Crystal record: Sr2Ga3 (Cmcm)

The starting structure is a calculated one from the Alexandria database (agm005530386).

r2SCAN: meta-GGA DFT (our DFT code), gave the structure
HSE06: hybrid DFT (our DFT code), at the r2SCAN geometry
PBEsol: plane-wave DFT (our DFT code), relaxed for itself
MACE-MPA-0: machine-learned potential, relaxed for itself

Computing times, on virtual CPUs of a shared AMD EPYC server
Method | k-points | One run
r2SCAN (our DFT code) | 7×7×7 | 2 min on 1 CPU
r2SCAN (VASP) | 7×7×7 | not given
PBEsol (our DFT code) | 7×7×7 | 81 s on 1 CPU
r2SCAN+D3(BJ) (our DFT code) | 7×7×7 | 85 s on 1 CPU
HSE06 (our DFT code) | 7×7×7 | 43 s on 16 CPUs
MACE-MPA-0 | n/a | under 1 s on 1 CPU
One run is the wall time to compute the 10-atom cell from scratch, at fixed geometry with those k-points, plus any analysis of its bands, orbitals and charges, which differs between methods.

HSE06 tends to make a metal's bands too wide and its moments too large, so a GGA is often nearer to measurement. The density of states is a broadened average over interpolated bands, and can be 20% or more from the value at the Fermi level itself.

The crystal is orthorhombic (Cmcm). Its primitive cell in POSCAR format:
Sr2Ga3
1.0
0 0 -4.3195
-4.7848 0 0
2.3924 13.4894 0
Ga Sr
6 4
Direct
0.75 0.3844 0.7688
0.25 0.6156 0.2312
0.75 0.4768 0.9535
0.25 0.5232 0.0465
0.75 0.6653 0.3306
0.25 0.3347 0.6694
0.75 0.0689 0.1379
0.25 0.9311 0.8621
0.75 0.7989 0.5978
0.25 0.2011 0.4022

Property | r2SCAN | HSE06 | PBEsol | MACE-MPA-0
Formation energy (eV/atom) | −0.557 | n/a | −0.477 | −0.474
Volume per atom (Å³) | 27.88 | n/a | 27.07 | 28.36
Bulk modulus (GPa) | n/a | n/a | 39 | 34
Density of states at E_F (states/eV per atom) | 0.50 | 0.43 | 0.56 | n/a
Shear modulus (GPa) | n/a | n/a | 28 | 23
Debye temperature from elasticity (K) | n/a | n/a | 265 | 244
Highest phonon at Γ (cm⁻¹) | n/a | n/a | 222 | 178

It has no band gap in r2SCAN, and the states at the Fermi level are mainly Ga p. It has none in HSE06 either.

At 0 K, PBEsol finds no imaginary vibration at the zone centre.